Relaxed structures: Ag3TeSe4

A uniaxial stress strained Ag3TeSe4 along [001]. Positive strain is tensile. Indices refer to the conventional cell of the ordered crystal (Imma). On the cubic axes of the simpler crystal in which Se and Te aren't told apart, [001] is of the type <110>. The atoms and the rest of the lattice relaxed, so that the only stress is the imposed one.

Ag3TeSe4 (Cmmm), relaxed in r2SCAN (VASP):
{"group": "Cmmm", "cell": {"a": 7.928, "b": 7.933, "c": 5.608}, "sites": [["Ag", "2c", 0, 0.5, 0.5], ["Ag", "4e", 0.25, 0.25, 0], ["Se", "2a", 0, 0, 0], ["Se", "2b", 0, 0.5, 0], ["Se", "4f", 0.25, 0.25, 0.5], ["Te", "2d", 0, 0, 0.5]]}

Ag3TeSe4 (started in Cmmm), relaxed in PBEsol (VASP):
{"group": "Pm-3m", "cell": {"a": 5.537}, "sites": [["Ag", "3d", 0, 0, 0.5], ["Se", "1a", 0, 0, 0], ["Se", "3c", 0, 0.5, 0.5], ["Te", "1b", 0.5, 0.5, 0.5]]}

Ag3TeSe4 (Cmmm), -1% uniaxial strain along [001], relaxed in r2SCAN (VASP):
{"group": "Imma", "cell": {"a": 7.976, "b": 11.237, "c": 7.85}, "sites": [["Ag", "4a", 0, 0, 0], ["Ag", "4c", 0.25, 0.25, 0.25], ["Ag", "4d", 0.25, 0.25, 0.75], ["Se", "4e", 0, 0.25, 0.4999], ["Se", "4e", 0, 0.25, 0.9998], ["Se", "8g", 0.25, 0, 0.25], ["Te", "4b", 0, 0, 0.5]]}

Ag3TeSe4 (Cmmm), -1% uniaxial strain along [001], relaxed in PBEsol (VASP):
{"group": "Imma", "cell": {"a": 7.88, "b": 11.091, "c": 7.753}, "sites": [["Ag", "4a", 0, 0, 0], ["Ag", "4c", 0.25, 0.25, 0.25], ["Ag", "4d", 0.25, 0.25, 0.75], ["Se", "4e", 0, 0.25, 0.4998], ["Se", "4e", 0, 0.25, 0.9997], ["Se", "8g", 0.25, 0.0001, 0.25], ["Te", "4b", 0, 0, 0.5]]}

Ag3TeSe4 (Cmmm), -0.5% uniaxial strain along [001], relaxed in r2SCAN (VASP):
{"group": "Imma", "cell": {"a": 7.954, "b": 11.226, "c": 7.89}, "sites": [["Ag", "4a", 0, 0, 0], ["Ag", "4c", 0.25, 0.25, 0.25], ["Ag", "4d", 0.25, 0.25, 0.75], ["Se", "4e", 0, 0.25, 0.4998], ["Se", "4e", 0, 0.25, 0.9996], ["Se", "8g", 0.25, 0.0001, 0.25], ["Te", "4b", 0, 0, 0.5]]}

Ag3TeSe4 (Cmmm), -0.5% uniaxial strain along [001], relaxed in PBEsol (VASP):
{"group": "Imma", "cell": {"a": 7.855, "b": 11.082, "c": 7.792}, "sites": [["Ag", "4a", 0, 0, 0], ["Ag", "4c", 0.25, 0.25, 0.25], ["Ag", "4d", 0.25, 0.25, 0.75], ["Se", "4e", 0, 0.25, 0.4998], ["Se", "4e", 0, 0.25, 0.9995], ["Se", "8g", 0.25, 0.0001, 0.25], ["Te", "4b", 0, 0, 0.5]]}

Ag3TeSe4 (Cmmm), +0.5% uniaxial strain along [001], relaxed in r2SCAN (VASP):
{"group": "Imma", "cell": {"a": 7.909, "b": 11.206, "c": 7.969}, "sites": [["Ag", "4b", 0, 0, 0.5], ["Ag", "4c", 0.25, 0.25, 0.25], ["Ag", "4d", 0.25, 0.25, 0.75], ["Se", "4e", 0, 0.25, 0.0008], ["Se", "4e", 0, 0.25, 0.5016], ["Se", "8g", 0.25, 0.0003, 0.25], ["Te", "4a", 0, 0, 0]]}

Ag3TeSe4 (Cmmm), +0.5% uniaxial strain along [001], relaxed in PBEsol (VASP):
{"group": "Imma", "cell": {"a": 7.806, "b": 11.065, "c": 7.87}, "sites": [["Ag", "4b", 0, 0, 0.5], ["Ag", "4c", 0.25, 0.25, 0.25], ["Ag", "4d", 0.25, 0.25, 0.75], ["Se", "4e", 0, 0.25, 0.0007], ["Se", "4e", 0, 0.25, 0.5013], ["Se", "8g", 0.25, 0.0003, 0.25], ["Te", "4a", 0, 0, 0]]}

Ag3TeSe4 (Cmmm), +1% uniaxial strain along [001], relaxed in r2SCAN (VASP):
{"group": "Imma", "cell": {"a": 7.893, "b": 11.19, "c": 8.009}, "sites": [["Ag", "4b", 0, 0, 0.5], ["Ag", "4c", 0.25, 0.25, 0.25], ["Ag", "4d", 0.25, 0.25, 0.75], ["Se", "4e", 0, 0.25, 0.0021], ["Se", "4e", 0, 0.25, 0.5046], ["Se", "8g", 0.25, 0.0009, 0.25], ["Te", "4a", 0, 0, 0]]}

Ag3TeSe4 (Cmmm), +1% uniaxial strain along [001], relaxed in PBEsol (VASP):
{"group": "Imma", "cell": {"a": 7.781, "b": 11.057, "c": 7.909}, "sites": [["Ag", "4b", 0, 0, 0.5], ["Ag", "4c", 0.25, 0.25, 0.25], ["Ag", "4d", 0.25, 0.25, 0.75], ["Se", "4e", 0, 0.25, 0.001], ["Se", "4e", 0, 0.25, 0.5019], ["Se", "8g", 0.25, 0.0004, 0.25], ["Te", "4a", 0, 0, 0]]}

Ag3TeSe4 (Cmmm), +1% uniaxial strain along [001], other dimensions held, relaxed in r2SCAN (VASP):
{"group": "Imma", "cell": {"a": 7.933, "b": 11.216, "c": 8.009}, "sites": [["Ag", "4b", 0, 0, 0.5], ["Ag", "4c", 0.25, 0.25, 0.25], ["Ag", "4d", 0.25, 0.25, 0.75], ["Se", "4e", 0, 0.25, 0.0015], ["Se", "4e", 0, 0.25, 0.5031], ["Se", "8g", 0.25, 0.0006, 0.25], ["Te", "4a", 0, 0, 0]]}

Ag3TeSe4 (Cmmm), +1% uniaxial strain along [001], other dimensions held, relaxed in PBEsol (VASP):
{"group": "Imma", "cell": {"a": 7.831, "b": 11.074, "c": 7.909}, "sites": [["Ag", "4b", 0, 0, 0.5], ["Ag", "4c", 0.25, 0.25, 0.25], ["Ag", "4d", 0.25, 0.25, 0.75], ["Se", "4e", 0, 0.25, 0.0012], ["Se", "4e", 0, 0.25, 0.5021], ["Se", "8g", 0.25, 0.0004, 0.25], ["Te", "4a", 0, 0, 0]]}
